Relaxed structures: HfZrCSi

In HfZrCSi, every Hf atom was replaced by Al or V. Each began in the structure of HfZrCSi, and the atoms and the lattice relaxed within its symmetry.

AlZrCSi (P4/mmm), unstable to distortion according to a learned potential, relaxed in r2SCAN:
{"group": "P4/mmm", "cell": {"a": 3.412, "c": 5.436}, "sites": [["Al", "1a", 0, 0, 0], ["C", "1b", 0, 0, 0.5], ["Si", "1c", 0.5, 0.5, 0], ["Zr", "1d", 0.5, 0.5, 0.5]]}

VZrCSi (P4/mmm), unstable to distortion according to a learned potential, relaxed in r2SCAN:
{"group": "P4/mmm", "cell": {"a": 3.324, "c": 5.088}, "sites": [["C", "1b", 0, 0, 0.5], ["Si", "1c", 0.5, 0.5, 0], ["V", "1a", 0, 0, 0], ["Zr", "1d", 0.5, 0.5, 0.5]]}

VZrCSi (P4/mmm), held on the lattice of HfZrCSi, spin-polarized, relaxed in PBEsol:
{"group": "P4/mmm", "cell": {"a": 3.53, "c": 5.023}, "sites": [["C", "1b", 0, 0, 0.5], ["Si", "1c", 0.5, 0.5, 0], ["V", "1a", 0, 0, 0], ["Zr", "1d", 0.5, 0.5, 0.5]]}

VZrCSi (P4/mmm), held on the lattice of HfZrCSi, spin-polarized, relaxed in r2SCAN (doubtful):
{"group": "P4/mmm", "cell": {"a": 3.559, "c": 5.077}, "sites": [["C", "1b", 0, 0, 0.5], ["Si", "1c", 0.5, 0.5, 0], ["V", "1a", 0, 0, 0], ["Zr", "1d", 0.5, 0.5, 0.5]]}
